Computed properties of Mg3ZnAl2P2N8 (P1)

Mg3ZnAl2P2N8 was derived from Mg2GaPN4 (Pmn21) by replacing 25% of the Mg by Zn in an ordered pattern, then replacing Ga by Al.

Method
Our DFT code relaxed the cell in HSE06, with our DFT code's soft PAW datasets, plane waves to 420 eV, Gaussian smearing of 0.02 eV. A copy was also relaxed with r2SCAN (our DFT code) and the machine-learned potential PET-OMat-S.

Computing times, on virtual CPUs of a shared AMD EPYC server
Method | k-points | One run
HSE06 (our DFT code) | 4×5×5 | 2 min on 2 CPUs
r2SCAN (our DFT code) | 4×5×5 | 95 s on 1 CPU
r2SCAN+D3(BJ) (VASP) | 4×5×5 | not given
TASK (VASP) | 4×5×5 | not given
r2SCANh (our DFT code) | 3×3×3 | 92 s on 1 CPU
HSE06+BSE (VASP) | 5×6×6 | not given
PET-OMat-S | n/a | under 1 s on 1 CPU
One run is the wall time to compute the 16-atom cell from scratch, at fixed geometry with those k-points, plus any analysis of its bands, orbitals and charges, which differs between methods. The time of a method with +BSE in its name includes its semilocal bands and screening, but not the run whose gap it borrows.

The formation energy's elemental references include orthorhombic P.

Structure
The crystal is triclinic (P1). Its primitive cell in extended XYZ format, in Å:
16
Lattice="6.0634 -0.0065 -0.0018 -0.0059 5.5759 0.0002 -0.0015 0.0002 5.0283" pbc="T T T"
N 0.005 3.382 4.41
N 3.03 2.188 1.901
N 0.002 1.965 1.681
N 3.007 3.618 4.193
N 1.379 1.047 4.6
N 1.647 4.506 2.069
N 4.668 1.073 4.599
N 4.418 4.505 2.09
Zn 1.498 4.621 0.024
Mg 1.525 0.94 2.507
Mg 4.558 4.623 5.017
Mg 4.535 0.952 2.506
P 6.059 1.868 0.049
P 3.028 3.694 2.552
Al 0.006 3.605 2.537
Al 3.02 1.975 0.029

Stability
At 0 K, PBEsol in our DFT code finds no imaginary vibration at the zone centre.

Properties
Property | HSE06 | r2SCAN | PET-OMat-S
Band gap (eV) | 4.60 | 3.70 | n/a
Formation energy (eV/atom) | −1.010 | −1.116 | −0.987
Volume per atom (Å³) | 10.63 | 10.65 | 10.91
Bulk modulus (GPa) | n/a | n/a | 163
Harmonic-mean electron mass (m_e) | 0.376 | 0.373 | n/a
Highest TO phonon at Γ (cm⁻¹) | n/a | n/a | 916

In HSE06 the gap is direct. Excitons were added by the Bethe-Salpeter equation (HSE06+BSE, in VASP), on r2SCAN bands moved rigidly to the gap of HSE06. The equation's k-mesh and limited bands can put its refractive index 5% off, or 10% near the absorption edge. HSE06's gap is often 1 to 3 eV too narrow in a wide-gap crystal, and about 1 eV in a thin film, which puts the excitons too low by as much, and an index up to 15% too high. In HSE06+BSE, the mean refractive index at 589 nm is 2.10.